Relaxed structures from a DFT study of H on Se's site in GeSe2 (I-42d)

They can include metastable forms and reference structures, such as a clean host or a free molecule. Learned potentials proposed many of the starting structures, and made any amorphous part.

A periodic cell (Ge32HSe63, charge +1), relaxed in r2SCAN+rVV10:
96
Lattice="0 -11.5864 -9.6418 -11.5864 0 -9.6418 11.5864 0 -9.6418" pbc="T T T"
Se -1.422 -10.118 -25.341
Ge -2.876 -8.703 -24.12
Se -4.326 -10.141 -22.92
Se 1.433 -10.132 -22.92
Se -1.452 -7.243 -22.915
Ge 2.875 -11.58 -21.722
Se -1.451 -10.159 -20.492
Se 4.327 -10.145 -20.513
Se 1.455 -7.256 -20.513
Se -4.364 -7.238 -20.494
Se -1.456 -4.393 -20.516
Se -7.278 -10.112 -20.434
Ge -5.781 -11.565 -19.28
Ge 5.757 -11.575 -19.289
Ge -0.012 -5.838 -19.32
Ge 5.789 -5.799 -19.272
Se 7.23 -10.154 -18.099
Se -4.349 -10.112 -18.084
Se 1.442 -10.145 -18.081
Se 4.349 -7.254 -18.08
Se -7.248 -7.211 -18.091
Se -1.453 -7.248 -18.084
Se -4.354 -4.321 -18.118
Se 1.419 -4.349 -18.139
Se -1.515 -1.472 -18.048
H -10.765 -9.639 -17.795
Ge -5.825 -8.684 -16.899
Ge -0.007 -8.703 -16.89
Ge 5.802 -8.695 -16.888
Ge -0.017 -2.987 -16.87
Ge 5.806 -2.911 -16.871
Se -7.325 -10.116 -15.748
Se -1.479 -10.115 -15.677
Se 4.343 -10.132 -15.692
Se 1.423 -7.267 -15.663
Se 7.252 -7.269 -15.679
Se -10.171 -7.225 -15.666
Se -4.386 -7.237 -15.686
Se -1.485 -4.38 -15.661
Se -7.226 -4.316 -15.662
Se 4.314 -4.327 -15.693
Se -4.319 -1.466 -15.689
Se 1.379 -1.472 -15.71
Ge -8.721 -8.675 -14.488
Ge -2.918 -8.657 -14.489
Ge 2.904 -8.691 -14.488
Ge 2.87 -2.887 -14.488
Ge 8.693 -2.934 -14.478
Ge -2.904 -2.907 -14.447
Se 1.453 -10.162 -13.293
Se -4.41 -10.068 -13.286
Se 4.332 -7.251 -13.271
Se -7.262 -7.241 -13.284
Se -4.351 -4.358 -13.262
Se 1.445 -4.344 -13.274
Se 7.241 -4.345 -13.259
Se -1.454 -1.466 -13.254
Se 4.311 -1.435 -13.301
Se -1.469 -7.276 -13.225
Se -10.126 -4.314 -13.235
Se -7.218 -1.456 -13.243
Ge -3.008 -11.564 -12.143
Ge 2.961 -11.527 -12.107
Ge -8.69 -5.798 -12.061
Ge 2.888 -5.801 -12.073
Ge 8.668 -5.823 -12.076
Ge -2.894 -0.001 -12.066
Ge -2.906 -5.793 -12.048
Se -1.351 -10.239 -10.939
Se -4.36 -7.228 -10.853
Se 1.415 -7.226 -10.872
Se -7.239 -4.367 -10.852
Se -1.455 -4.351 -10.859
Se 4.327 -4.354 -10.874
Se -4.363 -1.423 -10.863
Se 1.446 -1.435 -10.86
Se 7.222 -1.417 -10.865
Se -9.884 -1.462 -10.671
Ge 11.295 -0.529 -10.097
Ge 5.784 -5.778 -9.661
Ge -0.012 -5.784 -9.645
Ge -0.002 -0.007 -9.642
Se -1.449 -7.245 -8.46
Se 1.444 -4.343 -8.451
Se -4.348 -4.353 -8.439
Se 4.334 -1.452 -8.447
Se -7.201 -1.425 -8.408
Se -1.443 -1.447 -8.43
Ge 0.013 -8.665 -7.26
Ge 5.795 -2.888 -7.254
Ge 0.005 -2.9 -7.242
Se -1.422 -4.35 -6.024
Se -4.325 -1.474 -6.029
Se 1.448 -1.463 -6.024
Ge 2.904 -2.886 -4.817
Se -1.499 -1.409 -3.635

A periodic cell (Ge16HSe31, charge -1), relaxed in r2SCAN+rVV10:
48
Lattice="-11.5864 0 0 0 -11.5864 0 -5.7932 -5.7932 9.6418" pbc="T T T"
Ge -0.167 -11.585 0.053
Ge -5.797 -11.502 0.09
Ge -5.696 -5.781 0.142
H -11.026 -10.599 0.967
Se -1.331 -7.497 0.993
Se -4.298 -10.058 1.231
Se -1.595 -1.49 1.221
Se -10.284 -4.428 1.293
Se -4.276 -4.29 1.33
Se -7.207 -1.43 1.254
Se -7.179 -7.193 1.353
Ge -11.698 -2.897 2.42
Se -9.741 -8.654 2.496
Ge -5.722 -8.667 2.548
Ge -5.777 -2.862 2.482
Ge -11.79 -7.407 3.211
Se -10.213 -13.016 3.542
Se -7.284 -4.293 3.636
Se -4.385 -12.992 3.734
Se -12.864 -9.665 3.658
Se -13.095 -4.296 3.733
Se -4.337 -7.176 3.76
Se -6.851 -10.26 3.9
Ge -8.725 -8.966 4.569
Ge -8.79 -14.452 4.791
Ge -14.516 -14.419 4.944
Ge -14.494 -8.653 4.955
Se -7.502 -7.281 5.785
Se -10.249 -4.358 5.943
Se -7.352 -13.016 6.013
Se -10.232 -10.182 5.952
Se -12.997 -13.009 6.085
Se -4.385 -4.28 6.144
Se -4.268 -10.143 6.179
Se -13.129 -7.198 6.278
Ge -8.807 -5.829 7.124
Ge -8.763 -11.525 7.225
Ge -14.376 -11.554 7.352
Ge -14.579 -5.731 7.407
Se -7.346 -15.997 8.341
Se -7.248 -10.092 8.32
Se -15.888 -12.958 8.495
Se -10.097 -12.998 8.496
Se -16.057 -7.202 8.522
Se -10.232 -7.185 8.451
Se -12.937 -10.125 8.576
Se -13.19 -15.878 8.685
Ge -5.917 -11.595 9.61

A periodic cell (Ge16HSe31, charge -1), relaxed in r2SCAN+rVV10:
48
Lattice="-11.5864 0 0 0 -11.5864 0 -5.7932 -5.7932 9.6418" pbc="T T T"
Ge -5.729 -5.821 0.021
Se -1.556 -7.207 1.145
Se -10.262 -4.247 1.109
Se -7.15 -7.28 1.233
Se -4.221 -4.403 1.18
Se -7.079 -1.504 1.158
Se -4.222 -10.198 1.255
H -11.009 -9.723 1.367
Se -1.366 -1.226 1.404
Ge -11.719 -8.723 2.289
Ge -5.734 -8.776 2.41
Ge -11.706 -2.887 2.428
Ge -5.636 -2.919 2.382
Se -7.322 -10.236 3.426
Se -10.095 -13.106 3.536
Se -10.236 -7.339 3.482
Se -7.141 -4.36 3.52
Se -4.265 -13.085 3.674
Se -13.1 -10.084 3.657
Se -4.398 -7.288 3.702
Se -12.982 -4.404 3.738
Ge -8.773 -8.801 4.639
Ge -8.624 -2.942 4.717
Ge -14.486 -8.643 4.942
Ge -14.452 -2.962 4.896
Se -7.371 -7.271 5.74
Se -10.177 -10.238 5.909
Se -10.122 -4.352 5.878
Se -7.23 -13.131 6.024
Se -13.044 -13.032 6.079
Se -4.335 -10.114 6.134
Se -4.321 -4.316 6.171
Se -13.133 -7.226 6.26
Ge -8.724 -11.667 7.138
Ge -8.718 -5.815 7.082
Ge -14.494 -11.612 7.307
Ge -14.441 -5.63 7.513
Se -7.029 -16.42 8.323
Se -12.679 -15.839 8.325
Se -7.287 -10.178 8.293
Se -10.096 -7.294 8.335
Se -10.169 -13.078 8.381
Se -15.973 -13.048 8.496
Se -13.038 -10.186 8.525
Ge -6.089 -7.15 8.79
Se -15.537 -6.074 9.508
Ge -5.87 -11.567 9.609
Ge -11.437 -5.813 9.604

A periodic cell (Ge16HSe31, atomic moments summing to 0.7 μB), relaxed in r2SCAN+rVV10:
48
Lattice="-11.5864 0 0 0 -11.5864 0 -5.7932 -5.7932 9.6418" pbc="T T T"
Ge -11.57 -11.582 0.004
Ge -5.783 -11.548 0.007
H -10.876 -10.525 0.958
Se -4.335 -10.119 1.218
Se -7.213 -7.224 1.202
Se -1.388 -7.225 1.229
Se -10.124 -4.314 1.184
Se -4.329 -4.333 1.196
Se -1.442 -1.457 1.163
Se -7.204 -1.437 1.203
Ge -11.437 -8.688 2.341
Ge -5.779 -8.673 2.414
Ge -11.584 -2.885 2.382
Ge -5.759 -2.876 2.404
Se -10.167 -13.013 3.601
Se -4.303 -13.033 3.61
Se -12.972 -10.097 3.566
Se -7.288 -10.101 3.56
Se -10.09 -7.178 3.647
Se -4.328 -7.243 3.629
Se -13.007 -4.333 3.606
Se -7.23 -4.299 3.597
Ge -8.69 -14.446 4.791
Ge -14.414 -8.676 4.791
Ge -8.66 -8.64 4.827
Ge -14.456 -2.895 4.817
Se -13.026 -13.037 6.038
Se -7.253 -13.027 6.018
Se -10.112 -10.103 6.012
Se -4.285 -10.114 6.006
Se -13.008 -7.219 6.027
Se -10.104 -4.37 5.976
Se -4.316 -4.343 6.01
Se -7.205 -7.246 6.072
Ge -14.474 -11.595 7.231
Ge -8.68 -11.556 7.217
Ge -14.457 -5.778 7.227
Ge -8.652 -5.771 7.227
Se -7.212 -15.92 8.429
Se -15.949 -13.02 8.435
Se -10.104 -13.005 8.436
Se -13.026 -10.153 8.434
Se -7.216 -10.121 8.406
Se -10.127 -7.188 8.432
Se -13.082 -15.912 8.498
Se -15.884 -7.208 8.456
Ge -17.377 -11.553 9.64
Ge -11.565 -11.574 9.64

A periodic cell (Ge32HSe63, atomic moments summing to 0.6 μB), relaxed in r2SCAN+rVV10:
96
Lattice="0 -11.5864 -9.6418 -11.5864 0 -9.6418 11.5864 0 -9.6418" pbc="T T T"
Se -1.38 -10.09 -25.344
Ge -2.855 -8.695 -24.123
Se -4.327 -10.121 -22.916
Se 1.458 -10.113 -22.896
Se -1.45 -7.233 -22.895
Ge -2.909 -11.576 -21.698
Ge 2.891 -11.569 -21.694
Ge 2.918 -5.8 -21.677
Se -1.47 -10.142 -20.476
Se 4.344 -10.149 -20.473
Se -4.341 -7.233 -20.486
Se 1.45 -7.229 -20.484
Se -1.454 -4.355 -20.489
Se -7.358 -10.156 -20.406
Ge -5.828 -11.574 -19.275
Ge -0.007 -11.581 -19.289
Ge -0.003 -5.791 -19.285
Ge 5.8 -5.792 -19.272
Ge 0.013 -0.072 -19.311
H -10.802 -10.652 -18.39
Se -4.386 -10.128 -18.079
Se 1.429 -10.137 -18.081
Se 7.24 -10.143 -18.079
Se -7.24 -7.218 -18.09
Se -1.441 -7.242 -18.082
Se 4.36 -7.235 -18.064
Se 1.433 -4.353 -18.068
Se -4.354 -4.347 -18.084
Se -1.451 -1.489 -18.111
Ge -5.836 -8.693 -16.88
Ge -0.005 -8.689 -16.872
Ge 5.805 -8.692 -16.873
Ge -11.447 -8.64 -16.897
Ge -0.016 -2.908 -16.875
Ge 5.792 -2.894 -16.868
Se -7.378 -10.102 -15.755
Se -1.468 -10.126 -15.681
Se 4.35 -10.135 -15.681
Se -4.394 -7.269 -15.653
Se 1.449 -7.258 -15.665
Se 7.258 -7.259 -15.668
Se -7.25 -4.335 -15.681
Se -1.453 -4.34 -15.653
Se 4.336 -4.33 -15.669
Se -4.348 -1.462 -15.673
Se 1.41 -1.455 -15.659
Se -10.12 -7.136 -15.578
Ge -2.913 -8.693 -14.466
Ge 2.899 -8.705 -14.469
Ge -8.682 -2.894 -14.462
Ge -2.904 -2.895 -14.46
Ge 2.897 -2.88 -14.466
Ge -8.691 -8.635 -14.435
Se -4.346 -10.144 -13.26
Se 1.449 -10.146 -13.267
Se 4.33 -7.252 -13.262
Se -1.473 -7.243 -13.27
Se -10.107 -4.37 -13.267
Se -4.343 -4.347 -13.257
Se 1.459 -4.338 -13.258
Se 7.25 -4.348 -13.268
Se -7.246 -1.445 -13.256
Se 4.328 -1.428 -13.264
Se -7.208 -7.257 -13.204
Se -1.472 -1.446 -13.25
Ge -2.9 -5.792 -12.053
Ge 2.898 -5.799 -12.056
Ge 8.689 -5.796 -12.056
Se 1.409 -7.207 -10.85
Se -1.456 -4.327 -10.872
Se -10.149 -1.506 -10.898
Se -4.386 -1.411 -10.862
Se 1.44 -1.43 -10.859
Se 7.24 -1.441 -10.861
Se -1.427 -10.182 -10.847
Se -4.338 -7.227 -10.837
Se -7.239 -4.35 -10.829
Se 4.332 -4.348 -10.847
Ge 5.794 -5.787 -9.654
Ge -0.025 -5.757 -9.638
Ge 5.8 -0.004 -9.642
Se 1.441 -4.316 -8.462
Se -1.407 -7.217 -8.391
Se -4.354 -4.331 -8.437
Se 4.356 -1.454 -8.444
Se -7.242 -1.447 -8.419
Se -1.436 -1.44 -8.428
Ge 0.003 -2.892 -7.23
Ge 5.793 -2.899 -7.237
Se -1.435 -4.345 -6.032
Se -4.334 -1.461 -6.031
Se 1.448 -1.458 -6.017
Ge -2.891 -2.909 -4.83
Se -1.459 -1.456 -3.625
Ge -2.893 -0.004 -2.42
Ge 2.871 -0.022 -2.412

A periodic cell (Ge16HSe31, charge +1), relaxed in HSE06:
48
Lattice="-11.5864 0 0 0 -11.5864 0 -5.7932 -5.7932 9.6418" pbc="T T T"
Ge -5.825 -11.515 0.039
Ge -5.775 -5.852 0.018
Se -1.573 -1.605 1.004
Se -10.139 -4.402 1.153
Se -4.361 -4.353 1.169
Se -7.203 -1.426 1.231
Se -4.356 -10.157 1.278
Se -7.195 -7.276 1.255
Se -1.315 -7.336 1.272
H -10.587 -9.65 1.652
Ge -11.635 -2.97 2.26
Ge -5.773 -2.918 2.388
Ge -11.427 -8.697 2.503
Ge -5.754 -8.683 2.479
Se -10.234 -13.03 3.41
Se -4.312 -13.096 3.605
Se -13.028 -4.368 3.559
Se -7.298 -4.302 3.554
Se -12.911 -10.118 3.665
Se -7.179 -10.13 3.707
Se -4.289 -7.278 3.67
Se -10.03 -7.252 3.767
Ge -8.761 -2.819 4.669
Ge -14.407 -8.719 4.842
Ge -14.451 -2.941 4.792
Ge -8.625 -8.75 4.934
Se -10.244 -4.227 5.874
Se -13.036 -13.093 6.014
Se -7.315 -13.077 5.962
Se -4.269 -10.165 6.02
Se -13.002 -7.244 6.048
Se -4.307 -4.395 5.993
Se -10.092 -10.141 6.121
Se -7.297 -7.105 6.226
Ge -14.463 -11.65 7.22
Ge -14.425 -5.773 7.209
Ge -8.861 -5.551 7.188
Ge -8.709 -11.68 7.252
Se -7.125 -16.036 8.377
Se -15.911 -13.104 8.399
Se -7.227 -10.299 8.443
Se -13.011 -10.242 8.433
Se -10.179 -7.081 8.387
Se -13.085 -15.897 8.489
Se -10.119 -13.1 8.486
Se -15.642 -7.202 8.716
Ge -6.277 -6.613 8.732
Ge -17.335 -11.694 9.632

A periodic cell (Ge16HSe31, net moment 1 μB), relaxed in HSE06:
48
Lattice="-11.5864 0 0 0 -11.5864 0 -5.7932 -5.7932 9.6418" pbc="T T T"
Ge -5.764 -11.553 0
Ge -11.562 -11.482 0.049
Ge -5.759 -5.801 0.028
Ge -0.019 -5.813 0.024
Se -1.426 -1.426 1.144
H -11.086 -10.176 1.172
Se -4.321 -10.139 1.218
Se -7.18 -7.252 1.235
Se -1.42 -7.277 1.234
Se -4.319 -4.353 1.216
Se -10.171 -4.347 1.197
Se -7.172 -1.45 1.185
Ge -11.548 -8.8 2.33
Ge -5.762 -8.715 2.43
Ge -11.602 -2.873 2.365
Ge -5.748 -2.886 2.399
Se -10.088 -7.337 3.515
Se -10.156 -13.034 3.572
Se -4.317 -13.044 3.62
Se -13.026 -10.129 3.642
Se -7.23 -10.15 3.599
Se -13.013 -4.297 3.611
Se -7.229 -4.292 3.583
Se -4.326 -7.29 3.654
Ge -14.469 -14.476 4.827
Ge -8.667 -8.713 4.802
Ge -8.693 -2.872 4.774
Ge -14.446 -8.695 4.865
Se -10.106 -4.384 5.93
Se -7.273 -13.027 5.998
Se -10.111 -10.136 6.019
Se -7.24 -7.261 6.004
Se -13.015 -7.234 6.049
Se -4.298 -4.353 6.025
Se -13.043 -13.05 6.058
Se -4.296 -10.112 6.11
Ge -8.69 -11.587 7.224
Ge -14.441 -5.771 7.245
Ge -8.661 -5.78 7.179
Ge -14.468 -11.611 7.273
Se -7.23 -15.926 8.375
Se -10.114 -13.015 8.447
Se -7.221 -10.177 8.422
Se -10.118 -7.174 8.413
Se -13.03 -15.914 8.471
Se -15.943 -13.028 8.465
Se -13.02 -10.183 8.475
Se -15.864 -7.14 8.529

A periodic cell (Ge16HSe31, charge -1), relaxed in HSE06:
48
Lattice="-11.5864 0 0 0 -11.5864 0 -5.7932 -5.7932 9.6418" pbc="T T T"
Ge -5.815 -11.541 0.016
Ge -0.032 -5.77 0.032
H -10.682 -10.783 0.824
Se -4.382 -10.114 1.223
Se -7.204 -7.213 1.188
Se -10.142 -4.288 1.16
Se -4.365 -4.329 1.218
Se -1.415 -1.484 1.166
Se -7.204 -1.437 1.223
Se -1.34 -7.15 1.343
Ge -11.217 -8.729 2.189
Ge -5.805 -8.661 2.426
Ge -11.583 -2.905 2.396
Ge -5.776 -2.878 2.428
Se -12.928 -10.011 3.496
Se -10.18 -13.032 3.624
Se -4.307 -13.046 3.616
Se -7.351 -10.025 3.566
Se -13.018 -4.324 3.623
Se -7.251 -4.282 3.623
Se -4.359 -7.28 3.663
Se -10.191 -7.116 3.76
Ge -14.394 -8.73 4.746
Ge -14.449 -14.474 4.829
Ge -8.685 -14.421 4.823
Ge -8.721 -8.541 4.821
Se -7.257 -12.986 6.019
Se -10.096 -10.094 5.995
Se -4.277 -10.147 5.981
Se -13.03 -7.216 5.972
Se -4.301 -4.338 6.014
Se -13.038 -13.038 6.057
Se -7.241 -7.23 6.116
Se -10.082 -4.274 6.077
Ge -14.486 -11.59 7.227
Ge -8.673 -11.512 7.218
Ge -14.484 -5.838 7.195
Ge -8.648 -5.73 7.257
Se -15.932 -7.329 8.289
Se -10.09 -12.958 8.443
Se -13.032 -10.154 8.423
Se -7.19 -10.116 8.394
Se -10.148 -7.138 8.433
Se -13.162 -15.967 8.517
Se -7.17 -15.969 8.5
Se -15.94 -12.985 8.46
Ge -11.573 -11.56 9.632
Ge -17.31 -5.922 9.578

A periodic cell (Ge16HSe31, charge +1), relaxed in DD-RSH-CAM:
48
Lattice="-11.5864 0 0 0 -11.5864 0 -5.7932 -5.7932 9.6418" pbc="T T T"
Ge -5.83 -11.518 0.035
Ge -5.776 -5.848 0.017
Se -1.569 -1.619 0.998
Se -10.139 -4.4 1.148
Se -4.36 -4.355 1.169
Se -7.204 -1.427 1.233
Se -4.36 -10.162 1.272
Se -7.188 -7.278 1.255
Se -1.315 -7.332 1.278
H -10.596 -9.654 1.655
Ge -11.632 -2.972 2.261
Ge -5.772 -2.918 2.386
Ge -11.428 -8.694 2.511
Ge -5.751 -8.687 2.48
Se -10.23 -13.033 3.408
Se -7.3 -4.3 3.549
Se -4.314 -13.097 3.604
Se -13.025 -4.362 3.566
Se -12.909 -10.116 3.675
Se -7.171 -10.128 3.721
Se -4.293 -7.276 3.673
Se -10.033 -7.247 3.777
Ge -8.758 -2.817 4.667
Ge -14.408 -8.715 4.841
Ge -14.457 -2.943 4.796
Ge -8.624 -8.747 4.934
Se -10.24 -4.227 5.867
Se -13.035 -13.096 6.009
Se -7.316 -13.074 5.961
Se -4.261 -10.17 6.016
Se -13.001 -7.243 6.045
Se -4.308 -4.398 6.004
Se -10.089 -10.136 6.122
Se -7.305 -7.099 6.228
Ge -14.455 -11.652 7.219
Ge -14.424 -5.778 7.213
Ge -8.868 -5.555 7.189
Ge -8.707 -11.676 7.252
Se -7.124 -16.043 8.361
Se -15.911 -13.095 8.394
Se -7.227 -10.295 8.447
Se -13.01 -10.236 8.434
Se -10.182 -7.085 8.392
Se -13.079 -15.895 8.476
Se -10.122 -13.093 8.48
Se -15.647 -7.204 8.716
Ge -6.279 -6.618 8.728
Ge -17.337 -11.694 9.633

A periodic cell (Ge16HSe31, net moment 1 μB), relaxed in DD-RSH-CAM:
48
Lattice="-11.5864 0 0 0 -11.5864 0 -5.7932 -5.7932 9.6418" pbc="T T T"
Ge -11.56 -11.486 0.044
Ge -5.758 -5.801 0.025
Ge -0.022 -5.814 0.03
Se -1.424 -1.429 1.136
H -11.093 -10.174 1.177
Se -4.327 -10.14 1.218
Se -7.168 -7.252 1.237
Se -1.425 -7.274 1.239
Se -4.327 -4.354 1.218
Se -10.176 -4.347 1.196
Se -7.16 -1.449 1.185
Ge -11.55 -8.795 2.33
Ge -5.761 -8.717 2.436
Ge -11.606 -2.874 2.361
Ge -5.748 -2.885 2.404
Se -10.089 -7.338 3.515
Se -10.161 -13.045 3.573
Se -4.316 -13.043 3.618
Se -7.226 -10.153 3.602
Se -13.026 -10.123 3.639
Se -13.012 -4.293 3.612
Se -7.231 -4.292 3.581
Se -4.324 -7.297 3.657
Ge -14.468 -14.473 4.824
Ge -8.665 -8.714 4.795
Ge -8.692 -2.874 4.773
Ge -14.445 -8.698 4.867
Se -10.103 -4.386 5.926
Se -7.281 -13.026 5.997
Se -10.101 -10.136 6.017
Se -7.248 -7.263 6.003
Se -13.023 -7.233 6.049
Se -4.283 -4.353 6.027
Se -13.046 -13.052 6.059
Se -4.295 -10.11 6.115
Ge -8.692 -11.589 7.226
Ge -8.658 -5.777 7.178
Ge -14.465 -11.61 7.27
Ge -14.44 -5.772 7.253
Se -7.23 -15.927 8.377
Se -10.112 -13.014 8.449
Se -7.22 -10.185 8.423
Se -10.115 -7.164 8.411
Se -13.027 -15.911 8.468
Se -15.945 -13.016 8.462
Se -13.023 -10.185 8.477
Se -15.863 -7.146 8.526
Ge -11.558 -17.344 9.638

A periodic cell (Ge16HSe31, charge -1), relaxed in DD-RSH-CAM:
48
Lattice="-11.5864 0 0 0 -11.5864 0 -5.7932 -5.7932 9.6418" pbc="T T T"
Ge -5.812 -11.542 0.016
Ge -0.033 -5.77 0.029
H -10.703 -10.769 0.822
Se -4.381 -10.116 1.224
Se -7.203 -7.218 1.191
Se -10.143 -4.289 1.155
Se -4.365 -4.331 1.218
Se -1.422 -1.491 1.161
Se -7.2 -1.437 1.221
Se -1.337 -7.144 1.346
Ge -11.213 -8.719 2.2
Ge -5.804 -8.665 2.426
Ge -11.584 -2.904 2.388
Ge -5.776 -2.88 2.425
Se -12.924 -9.998 3.506
Se -4.308 -13.052 3.614
Se -10.181 -13.038 3.621
Se -7.345 -10.024 3.575
Se -13.017 -4.319 3.619
Se -7.251 -4.279 3.623
Se -4.36 -7.282 3.661
Se -10.188 -7.109 3.775
Ge -14.45 -14.477 4.827
Ge -8.687 -14.422 4.823
Ge -14.399 -8.728 4.751
Ge -8.719 -8.542 4.825
Se -7.259 -12.987 6.017
Se -10.095 -10.094 5.996
Se -4.274 -10.145 5.991
Se -13.032 -7.22 5.976
Se -4.3 -4.339 6.015
Se -13.041 -13.041 6.052
Se -7.235 -7.234 6.118
Se -10.081 -4.278 6.072
Ge -14.484 -11.594 7.227
Ge -8.674 -11.515 7.215
Ge -14.481 -5.835 7.196
Ge -8.649 -5.735 7.25
Se -15.929 -7.318 8.296
Se -10.093 -12.953 8.442
Se -13.032 -10.16 8.424
Se -7.189 -10.12 8.387
Se -10.148 -7.137 8.43
Se -13.147 -15.968 8.506
Se -7.175 -15.972 8.489
Se -15.941 -12.982 8.459
Ge -11.575 -11.562 9.636
Ge -17.321 -5.922 9.578
